Relaxed structures: WTi2SiC4

In WTi2SiC4, a fraction x of the W atoms was replaced by Nb. Every composition used one cell of 16 atoms with 2 of these sites, and the atoms and the lattice relaxed.

WTi2SiC4 (Pm), relaxed in PBEsol:
{"group": "Pm", "cell": {"a": 5.753, "b": 3.212, "c": 10.534, "beta": 91.5}, "sites": [["C", "1a", 0.0197, 0, 0.4912], ["C", "1a", 0.3104, 0, 0.7319], ["C", "1a", 0.6916, 0, 0.2593], ["C", "1a", 0.9934, 0, 0.9979], ["C", "1b", 0.158, 0.5, 0.2561], ["C", "1b", 0.4959, 0.5, 0.0104], ["C", "1b", 0.5039, 0.5, 0.5073], ["C", "1b", 0.814, 0.5, 0.7528], ["Si", "1a", 0.0107, 0, 0.3077], ["Si", "1a", 0.3396, 0, 0.555], ["Ti", "1a", 0.6721, 0, 0.0653], ["Ti", "1b", 0.1665, 0.5, 0.0607], ["Ti", "1b", 0.4782, 0.5, 0.8159], ["Ti", "1b", 0.5054, 0.5, 0.3038], ["W", "1a", 0.0013, 0, 0.8119], ["W", "1b", 0.8394, 0.5, 0.5688]]}

WTi2SiC4 (Pm), relaxed in HSE06:
{"group": "Pm", "cell": {"a": 5.741, "b": 3.21, "c": 10.601, "beta": 91.71}, "sites": [["C", "1a", 0.0232, 0, 0.4896], ["C", "1a", 0.3064, 0, 0.731], ["C", "1a", 0.6915, 0, 0.2592], ["C", "1a", 0.9913, 0, 0.9983], ["C", "1b", 0.1593, 0.5, 0.2551], ["C", "1b", 0.4962, 0.5, 0.0096], ["C", "1b", 0.5068, 0.5, 0.508], ["C", "1b", 0.8123, 0.5, 0.7523], ["Si", "1a", 0.0124, 0, 0.3083], ["Si", "1a", 0.3398, 0, 0.5557], ["Ti", "1a", 0.6711, 0, 0.0655], ["Ti", "1b", 0.166, 0.5, 0.0594], ["Ti", "1b", 0.4764, 0.5, 0.8158], ["Ti", "1b", 0.5065, 0.5, 0.3051], ["W", "1a", 0, 0, 0.8127], ["W", "1b", 0.8409, 0.5, 0.5705]]}

NbWTi4Si2C8 (Pm), relaxed in PBEsol:
{"group": "Pm", "cell": {"a": 5.8, "b": 3.243, "c": 10.453, "beta": 91.36}, "sites": [["C", "1a", 0.0273, 0, 0.4911], ["C", "1a", 0.3122, 0, 0.7361], ["C", "1a", 0.6917, 0, 0.2617], ["C", "1a", 0.9946, 0, 0.9985], ["C", "1b", 0.1558, 0.5, 0.255], ["C", "1b", 0.4912, 0.5, 0.5061], ["C", "1b", 0.4971, 0.5, 0.0139], ["C", "1b", 0.8191, 0.5, 0.7549], ["Nb", "1b", 0.8395, 0.5, 0.5604], ["Si", "1a", 0.0103, 0, 0.306], ["Si", "1a", 0.3376, 0, 0.5566], ["Ti", "1a", 0.6729, 0, 0.0653], ["Ti", "1b", 0.1674, 0.5, 0.0599], ["Ti", "1b", 0.4807, 0.5, 0.8165], ["Ti", "1b", 0.5029, 0.5, 0.3018], ["W", "1a", 0.9999, 0, 0.8123]]}

NbWTi4Si2C8 (Pm), relaxed in HSE06:
{"group": "Pm", "cell": {"a": 5.761, "b": 3.247, "c": 10.552, "beta": 91.5}, "sites": [["C", "1a", 0.03, 0, 0.4893], ["C", "1a", 0.3079, 0, 0.7345], ["C", "1a", 0.6897, 0, 0.2608], ["C", "1a", 0.9933, 0, 0.9992], ["C", "1b", 0.1561, 0.5, 0.2541], ["C", "1b", 0.4968, 0.5, 0.0125], ["C", "1b", 0.4974, 0.5, 0.5066], ["C", "1b", 0.8176, 0.5, 0.7546], ["Nb", "1b", 0.8458, 0.5, 0.5624], ["Si", "1a", 0.0101, 0, 0.3061], ["Si", "1a", 0.3402, 0, 0.5575], ["Ti", "1a", 0.6704, 0, 0.0651], ["Ti", "1b", 0.1662, 0.5, 0.0592], ["Ti", "1b", 0.478, 0.5, 0.8162], ["Ti", "1b", 0.5036, 0.5, 0.3038], ["W", "1a", 0.997, 0, 0.8141]]}

NbTi2SiC4 (Pm), unstable to distortion according to a learned potential, relaxed in PBEsol (doubtful: a reported test of magnetic order or of stability may not show what is said of it):
{"group": "Pm", "cell": {"a": 6.367, "b": 3.289, "c": 8.691, "beta": 91.28}, "sites": [["C", "1a", 0.0021, 0, 0.9699], ["C", "1a", 0.0405, 0, 0.469], ["C", "1a", 0.3151, 0, 0.1983], ["C", "1a", 0.7089, 0, 0.6998], ["C", "1b", 0.1477, 0.5, 0.7268], ["C", "1b", 0.4745, 0.5, 0.471], ["C", "1b", 0.5071, 0.5, 0.9491], ["C", "1b", 0.8009, 0.5, 0.2305], ["Nb", "1a", 0.9827, 0, 0.2253], ["Nb", "1b", 0.8334, 0.5, 0.4983], ["Si", "1a", 0.007, 0, 0.7502], ["Si", "1a", 0.3253, 0, 0.4379], ["Ti", "1a", 0.6842, 0, 0.9572], ["Ti", "1b", 0.1901, 0.5, 0.9756], ["Ti", "1b", 0.4875, 0.5, 0.7151], ["Ti", "1b", 0.493, 0.5, 0.2299]]}

NbTi2SiC4 (Pm), unstable to distortion according to a learned potential, relaxed in HSE06 (doubtful: a reported test of magnetic order or of stability may not show what is said of it):
{"group": "Pm", "cell": {"a": 6.338, "b": 3.307, "c": 8.811, "beta": 91.12}, "sites": [["C", "1a", 0.0017, 0, 0.9709], ["C", "1a", 0.0414, 0, 0.4662], ["C", "1a", 0.3166, 0, 0.2052], ["C", "1a", 0.7079, 0, 0.7035], ["C", "1b", 0.1466, 0.5, 0.7305], ["C", "1b", 0.4743, 0.5, 0.4711], ["C", "1b", 0.5074, 0.5, 0.9454], ["C", "1b", 0.8015, 0.5, 0.2367], ["Nb", "1a", 0.9786, 0, 0.2253], ["Nb", "1b", 0.8404, 0.5, 0.4949], ["Si", "1a", 0.0059, 0, 0.7537], ["Si", "1a", 0.3258, 0, 0.4348], ["Ti", "1a", 0.6824, 0, 0.9529], ["Ti", "1b", 0.1874, 0.5, 0.9704], ["Ti", "1b", 0.4903, 0.5, 0.7125], ["Ti", "1b", 0.492, 0.5, 0.2299]]}
